Relaxed structures: ZnS

Hydrostatic pressure was applied to ZnS. The atoms and the lattice relaxed at each pressure.

ZnS (P63mc), at 1.5 GPa, relaxed in PBE:
{"group": "P6_3mc", "cell": {"a": 3.822, "c": 31.233}, "sites": [["S", "2a", 0, 0, 0.075], ["S", "2a", 0, 0, 0.3749], ["S", "2b", "1/3", "2/3", 0.175], ["S", "2b", "1/3", "2/3", 0.4751], ["S", "2b", "1/3", "2/3", 0.7749], ["Zn", "2a", 0, 0, 0.0001], ["Zn", "2a", 0, 0, 0.2999], ["Zn", "2b", "1/3", "2/3", 0.1], ["Zn", "2b", "1/3", "2/3", 0.4], ["Zn", "2b", "1/3", "2/3", 0.7]]}

ZnS (P63mc), at 3 GPa, relaxed in PBE:
{"group": "P6_3mc", "cell": {"a": 3.798, "c": 31.04}, "sites": [["S", "2a", 0, 0, 0.075], ["S", "2a", 0, 0, 0.3749], ["S", "2b", "1/3", "2/3", 0.175], ["S", "2b", "1/3", "2/3", 0.4751], ["S", "2b", "1/3", "2/3", 0.7749], ["Zn", "2a", 0, 0, 0.0001], ["Zn", "2a", 0, 0, 0.2999], ["Zn", "2b", "1/3", "2/3", 0.1], ["Zn", "2b", "1/3", "2/3", 0.4], ["Zn", "2b", "1/3", "2/3", 0.7]]}

ZnS (P63mc), at 4.5 GPa, relaxed in PBE:
{"group": "P6_3mc", "cell": {"a": 3.775, "c": 30.861}, "sites": [["S", "2a", 0, 0, 0.075], ["S", "2a", 0, 0, 0.3749], ["S", "2b", "1/3", "2/3", 0.175], ["S", "2b", "1/3", "2/3", 0.4751], ["S", "2b", "1/3", "2/3", 0.7749], ["Zn", "2a", 0, 0, 0.0001], ["Zn", "2a", 0, 0, 0.2999], ["Zn", "2b", "1/3", "2/3", 0.1], ["Zn", "2b", "1/3", "2/3", 0.4], ["Zn", "2b", "1/3", "2/3", 0.7]]}
